Relaxed structures: Nb2CSe2

Biaxial strain was applied to Nb2CSe2 in the (0001) plane. Positive strain is tensile. The atoms and the rest of the lattice relaxed, so that the only stress is the imposed one.

Nb2CSe2 (R-3m), relaxed in r2SCAN+D3(BJ) (VASP):
{"group": "R-3m", "cell": {"a": 3.321, "c": 27.092}, "sites": [["C", "3a", 0, 0, 0], ["Nb", "6c", 0, 0, 0.3761], ["Se", "6c", 0, 0, 0.2248]]}

Nb2CSe2 (R-3m), relaxed in rev-vdW-DF2 (VASP):
{"group": "R-3m", "cell": {"a": 3.317, "c": 27.274}, "sites": [["C", "3a", 0, 0, 0], ["Nb", "6c", 0, 0, 0.3759], ["Se", "6c", 0, 0, 0.2246]]}

Nb2CSe2 (R-3m), -2% biaxial strain in the (0001) plane, relaxed in r2SCAN+D3(BJ) (VASP):
{"group": "R-3m", "cell": {"a": 3.254, "c": 27.508}, "sites": [["C", "3a", 0, 0, 0], ["Nb", "6c", 0, 0, 0.3761], ["Se", "6c", 0, 0, 0.2248]]}

Nb2CSe2 (R-3m), -2% biaxial strain in the (0001) plane, relaxed in rev-vdW-DF2 (VASP):
{"group": "R-3m", "cell": {"a": 3.25, "c": 27.73}, "sites": [["C", "3a", 0, 0, 0], ["Nb", "6c", 0, 0, 0.3759], ["Se", "6c", 0, 0, 0.2247]]}

Nb2CSe2 (R-3m), -1% biaxial strain in the (0001) plane, relaxed in r2SCAN+D3(BJ) (VASP):
{"group": "R-3m", "cell": {"a": 3.287, "c": 27.3}, "sites": [["C", "3a", 0, 0, 0], ["Nb", "6c", 0, 0, 0.3761], ["Se", "6c", 0, 0, 0.2248]]}

Nb2CSe2 (R-3m), -1% biaxial strain in the (0001) plane, relaxed in rev-vdW-DF2 (VASP):
{"group": "R-3m", "cell": {"a": 3.283, "c": 27.506}, "sites": [["C", "3a", 0, 0, 0], ["Nb", "6c", 0, 0, 0.3759], ["Se", "6c", 0, 0, 0.2246]]}

Nb2CSe2 (R-3m), +1% biaxial strain in the (0001) plane, relaxed in r2SCAN+D3(BJ) (VASP):
{"group": "R-3m", "cell": {"a": 3.354, "c": 26.9}, "sites": [["C", "3a", 0, 0, 0], ["Nb", "6c", 0, 0, 0.3761], ["Se", "6c", 0, 0, 0.2248]]}

Nb2CSe2 (R-3m), +1% biaxial strain in the (0001) plane, relaxed in rev-vdW-DF2 (VASP):
{"group": "R-3m", "cell": {"a": 3.35, "c": 27.053}, "sites": [["C", "3a", 0, 0, 0], ["Nb", "6c", 0, 0, 0.3759], ["Se", "6c", 0, 0, 0.2245]]}

Nb2CSe2 (R-3m), +2% biaxial strain in the (0001) plane, relaxed in r2SCAN+D3(BJ) (VASP):
{"group": "R-3m", "cell": {"a": 3.387, "c": 26.708}, "sites": [["C", "3a", 0, 0, 0], ["Nb", "6c", 0, 0, 0.3761], ["Se", "6c", 0, 0, 0.2248]]}

Nb2CSe2 (R-3m), +2% biaxial strain in the (0001) plane, relaxed in rev-vdW-DF2 (VASP):
{"group": "R-3m", "cell": {"a": 3.383, "c": 26.832}, "sites": [["C", "3a", 0, 0, 0], ["Nb", "6c", 0, 0, 0.3759], ["Se", "6c", 0, 0, 0.2244]]}

Nb2CSe2 (R-3m), +2% biaxial strain in the (0001) plane, other dimensions held, relaxed in r2SCAN+D3(BJ) (VASP):
{"group": "R-3m", "cell": {"a": 3.387, "c": 27.099}, "sites": [["C", "3a", 0, 0, 0], ["Nb", "6c", 0, 0, 0.3756], ["Se", "6c", 0, 0, 0.2262]]}

Nb2CSe2 (R-3m), +2% biaxial strain in the (0001) plane, other dimensions held, relaxed in rev-vdW-DF2 (VASP):
{"group": "R-3m", "cell": {"a": 3.383, "c": 27.274}, "sites": [["C", "3a", 0, 0, 0], ["Nb", "6c", 0, 0, 0.3753], ["Se", "6c", 0, 0, 0.226]]}
